Relaxed structures: InGaAlN3

One point defect at a time was put into InGaAlN3: N vacancy (next to 1 Ga and 3 In); Al-on-Ga antisite (site 2 of 2). The perfect cell has 36 atoms. Its lattice was held, and the atoms relaxed.

A neutral N vacancy (next to 1 Ga and 3 In) in InGaAlN3 (P3m1), 36-atom cell, relaxed in PBEsol (VASP):
{"group": "P31m", "cell": {"a": 5.66, "c": 16.066}, "sites": [["Al", "1a", 0, 0, 0.5024], ["Al", "2b", "1/3", "2/3", 0.5023], ["Al", "3c", 0, 0.334, 0.3514], ["Ga", "1a", 0, 0, 0.8115], ["Ga", "2b", "1/3", "2/3", 0.8208], ["Ga", "3c", 0, 0.3345, 0.6581], ["In", "1a", 0, 0, 0.1831], ["In", "2b", "1/3", "2/3", 0.1799], ["In", "3c", 0, 0.3044, 0.9919], ["N", "1a", 0, 0, 0.3201], ["N", "1a", 0, 0, 0.6219], ["N", "2b", "1/3", "2/3", 0.3189], ["N", "2b", "1/3", "2/3", 0.6214], ["N", "2b", "1/3", "2/3", 0.9405], ["N", "3c", 0, 0.3311, 0.1251], ["N", "3c", 0, 0.3334, 0.4701], ["N", "3c", 0, 0.3343, 0.7816]]}

A neutral Al-on-Ga antisite (site 2 of 2) in InGaAlN3 (P3m1), 36-atom cell, relaxed in PBEsol (VASP):
{"group": "P31m", "cell": {"a": 5.66, "c": 16.066}, "sites": [["Al", "1a", 0, 0, 0.5034], ["Al", "1a", 0, 0, 0.8186], ["Al", "2b", "1/3", "2/3", 0.5038], ["Al", "3c", 0, 0.3337, 0.3512], ["Ga", "2b", "1/3", "2/3", 0.8189], ["Ga", "3c", 0, 0.3328, 0.6605], ["In", "1a", 0, 0, 0.1813], ["In", "2b", "1/3", "2/3", 0.1805], ["In", "3c", 0, 0.3311, 0.9921], ["N", "1a", 0, 0, 0.3175], ["N", "1a", 0, 0, 0.621], ["N", "1a", 0, 0, 0.9354], ["N", "2b", "1/3", "2/3", 0.317], ["N", "2b", "1/3", "2/3", 0.6217], ["N", "2b", "1/3", "2/3", 0.9389], ["N", "3c", 0, 0.3264, 0.7821], ["N", "3c", 0, 0.3325, 0.1255], ["N", "3c", 0, 0.3337, 0.4689]]}
